Relaxed structures: ZrAgGa2

Hydrostatic pressure was applied to ZrAgGa2. The atoms and the lattice relaxed at each pressure.

ZrAgGa2 (P4/mmm), relaxed in rev-vdW-DF2 (VASP):
{"group": "P4/mmm", "cell": {"a": 4.217, "c": 3.945}, "sites": [["Ag", "1c", 0.5, 0.5, 0], ["Ga", "2e", 0, 0.5, 0.5], ["Zr", "1a", 0, 0, 0]]}

ZrAgGa2 (P4/mmm), relaxed in vdW-DF3-opt1 (Quantum ESPRESSO):
{"group": "P4/mmm", "cell": {"a": 4.196, "c": 3.921}, "sites": [["Ag", "1c", 0.5, 0.5, 0], ["Ga", "2e", 0, 0.5, 0.5], ["Zr", "1a", 0, 0, 0]]}

ZrAgGa2 (P4/mmm), relaxed in r2SCAN+SOC (our DFT code):
{"group": "P4/mmm", "cell": {"a": 4.208, "c": 3.952}, "sites": [["Ag", "1c", 0.5, 0.5, 0], ["Ga", "2e", 0, 0.5, 0.5], ["Zr", "1a", 0, 0, 0]]}

ZrAgGa2 (P4/mmm), relaxed in HSE06 (our DFT code):
{"group": "P4/mmm", "cell": {"a": 4.209, "c": 3.981}, "sites": [["Ag", "1c", 0.5, 0.5, 0], ["Ga", "2e", 0, 0.5, 0.5], ["Zr", "1a", 0, 0, 0]]}

ZrAgGa2 (P4/mmm), at 1.5 GPa, relaxed in r2SCAN (our DFT code):
{"group": "P4/mmm", "cell": {"a": 4.191, "c": 3.937}, "sites": [["Ag", "1c", 0.5, 0.5, 0], ["Ga", "2e", 0, 0.5, 0.5], ["Zr", "1a", 0, 0, 0]]}

ZrAgGa2 (P4/mmm), at 1.5 GPa, relaxed in PBEsol (our DFT code):
{"group": "P4/mmm", "cell": {"a": 4.161, "c": 3.9}, "sites": [["Ag", "1c", 0.5, 0.5, 0], ["Ga", "2e", 0, 0.5, 0.5], ["Zr", "1a", 0, 0, 0]]}

ZrAgGa2 (P4/mmm), at 1.5 GPa, relaxed in rev-vdW-DF2 (VASP):
{"group": "P4/mmm", "cell": {"a": 4.198, "c": 3.927}, "sites": [["Ag", "1c", 0.5, 0.5, 0], ["Ga", "2e", 0, 0.5, 0.5], ["Zr", "1a", 0, 0, 0]]}

ZrAgGa2 (P4/mmm), at 1.5 GPa, relaxed in vdW-DF3-opt1 (Quantum ESPRESSO):
{"group": "P4/mmm", "cell": {"a": 4.178, "c": 3.905}, "sites": [["Ag", "1c", 0.5, 0.5, 0], ["Ga", "2e", 0, 0.5, 0.5], ["Zr", "1a", 0, 0, 0]]}

ZrAgGa2 (P4/mmm), at 1.5 GPa, relaxed in r2SCAN+SOC (our DFT code):
{"group": "P4/mmm", "cell": {"a": 4.19, "c": 3.936}, "sites": [["Ag", "1c", 0.5, 0.5, 0], ["Ga", "2e", 0, 0.5, 0.5], ["Zr", "1a", 0, 0, 0]]}

ZrAgGa2 (P4/mmm), at 1.5 GPa, relaxed in HSE06 (our DFT code):
{"group": "P4/mmm", "cell": {"a": 4.19, "c": 3.964}, "sites": [["Ag", "1c", 0.5, 0.5, 0], ["Ga", "2e", 0, 0.5, 0.5], ["Zr", "1a", 0, 0, 0]]}

ZrAgGa2 (P4/mmm), at 3 GPa, relaxed in r2SCAN (our DFT code):
{"group": "P4/mmm", "cell": {"a": 4.174, "c": 3.921}, "sites": [["Ag", "1c", 0.5, 0.5, 0], ["Ga", "2e", 0, 0.5, 0.5], ["Zr", "1a", 0, 0, 0]]}

ZrAgGa2 (P4/mmm), at 3 GPa, relaxed in PBEsol (our DFT code):
{"group": "P4/mmm", "cell": {"a": 4.145, "c": 3.884}, "sites": [["Ag", "1c", 0.5, 0.5, 0], ["Ga", "2e", 0, 0.5, 0.5], ["Zr", "1a", 0, 0, 0]]}

ZrAgGa2 (P4/mmm), at 3 GPa, relaxed in rev-vdW-DF2 (VASP):
{"group": "P4/mmm", "cell": {"a": 4.18, "c": 3.911}, "sites": [["Ag", "1c", 0.5, 0.5, 0], ["Ga", "2e", 0, 0.5, 0.5], ["Zr", "1a", 0, 0, 0]]}

ZrAgGa2 (P4/mmm), at 3 GPa, relaxed in vdW-DF3-opt1 (Quantum ESPRESSO):
{"group": "P4/mmm", "cell": {"a": 4.161, "c": 3.889}, "sites": [["Ag", "1c", 0.5, 0.5, 0], ["Ga", "2e", 0, 0.5, 0.5], ["Zr", "1a", 0, 0, 0]]}

ZrAgGa2 (P4/mmm), at 3 GPa, relaxed in r2SCAN+SOC (our DFT code):
{"group": "P4/mmm", "cell": {"a": 4.173, "c": 3.92}, "sites": [["Ag", "1c", 0.5, 0.5, 0], ["Ga", "2e", 0, 0.5, 0.5], ["Zr", "1a", 0, 0, 0]]}

ZrAgGa2 (P4/mmm), at 3 GPa, relaxed in HSE06 (our DFT code):
{"group": "P4/mmm", "cell": {"a": 4.172, "c": 3.948}, "sites": [["Ag", "1c", 0.5, 0.5, 0], ["Ga", "2e", 0, 0.5, 0.5], ["Zr", "1a", 0, 0, 0]]}

ZrAgGa2 (P4/mmm), at 4.5 GPa, relaxed in r2SCAN (our DFT code):
{"group": "P4/mmm", "cell": {"a": 4.158, "c": 3.906}, "sites": [["Ag", "1c", 0.5, 0.5, 0], ["Ga", "2e", 0, 0.5, 0.5], ["Zr", "1a", 0, 0, 0]]}

ZrAgGa2 (P4/mmm), at 4.5 GPa, relaxed in PBEsol (our DFT code):
{"group": "P4/mmm", "cell": {"a": 4.13, "c": 3.87}, "sites": [["Ag", "1c", 0.5, 0.5, 0], ["Ga", "2e", 0, 0.5, 0.5], ["Zr", "1a", 0, 0, 0]]}

ZrAgGa2 (P4/mmm), at 4.5 GPa, relaxed in rev-vdW-DF2 (VASP):
{"group": "P4/mmm", "cell": {"a": 4.163, "c": 3.896}, "sites": [["Ag", "1c", 0.5, 0.5, 0], ["Ga", "2e", 0, 0.5, 0.5], ["Zr", "1a", 0, 0, 0]]}

ZrAgGa2 (P4/mmm), at 4.5 GPa, relaxed in vdW-DF3-opt1 (Quantum ESPRESSO):
{"group": "P4/mmm", "cell": {"a": 4.145, "c": 3.874}, "sites": [["Ag", "1c", 0.5, 0.5, 0], ["Ga", "2e", 0, 0.5, 0.5], ["Zr", "1a", 0, 0, 0]]}

ZrAgGa2 (P4/mmm), at 4.5 GPa, relaxed in r2SCAN+SOC (our DFT code):
{"group": "P4/mmm", "cell": {"a": 4.157, "c": 3.904}, "sites": [["Ag", "1c", 0.5, 0.5, 0], ["Ga", "2e", 0, 0.5, 0.5], ["Zr", "1a", 0, 0, 0]]}

ZrAgGa2 (P4/mmm), at 4.5 GPa, relaxed in HSE06 (our DFT code):
{"group": "P4/mmm", "cell": {"a": 4.155, "c": 3.933}, "sites": [["Ag", "1c", 0.5, 0.5, 0], ["Ga", "2e", 0, 0.5, 0.5], ["Zr", "1a", 0, 0, 0]]}

ZrAgGa2 (P4/mmm), at 6 GPa, relaxed in r2SCAN (our DFT code):
{"group": "P4/mmm", "cell": {"a": 4.143, "c": 3.891}, "sites": [["Ag", "1c", 0.5, 0.5, 0], ["Ga", "2e", 0, 0.5, 0.5], ["Zr", "1a", 0, 0, 0]]}

ZrAgGa2 (P4/mmm), at 6 GPa, relaxed in PBEsol (our DFT code):
{"group": "P4/mmm", "cell": {"a": 4.115, "c": 3.856}, "sites": [["Ag", "1c", 0.5, 0.5, 0], ["Ga", "2e", 0, 0.5, 0.5], ["Zr", "1a", 0, 0, 0]]}

ZrAgGa2 (P4/mmm), at 6 GPa, relaxed in rev-vdW-DF2 (VASP):
{"group": "P4/mmm", "cell": {"a": 4.147, "c": 3.881}, "sites": [["Ag", "1c", 0.5, 0.5, 0], ["Ga", "2e", 0, 0.5, 0.5], ["Zr", "1a", 0, 0, 0]]}

ZrAgGa2 (P4/mmm), at 6 GPa, relaxed in vdW-DF3-opt1 (Quantum ESPRESSO):
{"group": "P4/mmm", "cell": {"a": 4.13, "c": 3.86}, "sites": [["Ag", "1c", 0.5, 0.5, 0], ["Ga", "2e", 0, 0.5, 0.5], ["Zr", "1a", 0, 0, 0]]}

ZrAgGa2 (P4/mmm), at 6 GPa, relaxed in r2SCAN+SOC (our DFT code):
{"group": "P4/mmm", "cell": {"a": 4.142, "c": 3.89}, "sites": [["Ag", "1c", 0.5, 0.5, 0], ["Ga", "2e", 0, 0.5, 0.5], ["Zr", "1a", 0, 0, 0]]}

ZrAgGa2 (P4/mmm), at 6 GPa, relaxed in HSE06 (our DFT code):
{"group": "P4/mmm", "cell": {"a": 4.139, "c": 3.919}, "sites": [["Ag", "1c", 0.5, 0.5, 0], ["Ga", "2e", 0, 0.5, 0.5], ["Zr", "1a", 0, 0, 0]]}
